Relaxed structures: Rh2PdSi2

One point defect at a time was put into Rh2PdSi2: Si-on-Rh antisite; Pd vacancy; C interstitial. The perfect cell has 30 atoms. Its lattice was held, and the atoms relaxed.

Rh2PdSi2 (P4/mbm), relaxed in PBEsol:
{"group": "P4/mbm", "cell": {"a": 6.898, "c": 2.777}, "sites": [["Pd", "2b", 0, 0, 0.5], ["Rh", "4g", 0.1437, 0.6437, 0], ["Si", "4h", 0.1527, 0.3473, 0.5]]}

A neutral Si-on-Rh antisite in Rh2PdSi2 (P4/mbm), 30-atom cell, relaxed in PBEsol (doubtful: the result may have an error that comes from the set-up or the analysis):
{"group": "Amm2", "cell": {"a": 8.331, "b": 9.755, "c": 9.755}, "sites": [["Pd", "4e", 0.5, 0.2376, 0.748], ["Pd", "8f", 0.1664, 0.2498, 0.7458], ["Rh", "2a", 0, 0, 0.3689], ["Rh", "4c", 0.3044, 0, 0.6423], ["Rh", "4c", 0.3344, 0, 0.3581], ["Rh", "4d", 0, 0.1426, 0.0008], ["Rh", "8f", 0.3368, 0.1423, 0.0022], ["Si", "2a", 0, 0, 0.6465], ["Si", "2b", 0.5, 0, 0.1565], ["Si", "2b", 0.5, 0, 0.8418], ["Si", "4c", 0.1667, 0, 0.1556], ["Si", "4c", 0.1717, 0, 0.8577], ["Si", "4e", 0.5, 0.1484, 0.5087], ["Si", "8f", 0.1745, 0.1614, 0.488]]}

A neutral Pd vacancy in Rh2PdSi2 (P4/mbm), 30-atom cell, relaxed in PBEsol:
{"group": "P4/m", "cell": {"a": 6.898, "c": 8.331}, "sites": [["Pd", "1c", 0.5, 0.5, 0], ["Pd", "2g", 0, 0, 0.3268], ["Pd", "2h", 0.5, 0.5, 0.3337], ["Rh", "4k", 0.1441, 0.6433, 0.5], ["Rh", "8l", 0.1424, 0.6463, 0.1664], ["Si", "4j", 0.1521, 0.3482, 0], ["Si", "8l", 0.152, 0.3466, 0.333]]}

A neutral C interstitial in Rh2PdSi2 (P4/mbm), 30-atom cell, relaxed in PBEsol:
31
Lattice="6.898 0 0 0 6.898 0 0 0 8.3312" pbc="T T T"
Rh 2.441 1.02 0
Rh 5.936 2.347 0
C 4.807 3.998 0
Rh 0.988 4.417 0
Rh 4.381 6.002 0
Si 1.052 2.387 1.416
Pd 3.412 3.423 1.407
Si 2.333 5.898 1.4
Pd 6.893 6.869 1.398
Si 4.48 1.034 1.457
Si 5.93 4.576 1.514
Rh 2.447 0.993 2.79
Rh 5.915 2.458 2.768
Rh 1.026 4.424 2.789
Rh 4.41 5.897 2.768
Si 4.506 1.049 4.166
Si 1.035 2.379 4.166
Pd 3.477 3.434 4.166
Si 5.836 4.493 4.166
Si 2.392 5.849 4.166
Pd 6.876 6.873 4.166
Rh 2.447 0.993 5.541
Rh 1.026 4.424 5.542
Rh 5.915 2.458 5.563
Rh 4.41 5.897 5.563
Si 5.93 4.576 6.818
Si 4.48 1.034 6.874
Si 1.052 2.387 6.916
Pd 3.412 3.423 6.925
Si 2.333 5.898 6.931
Pd 6.893 6.869 6.933
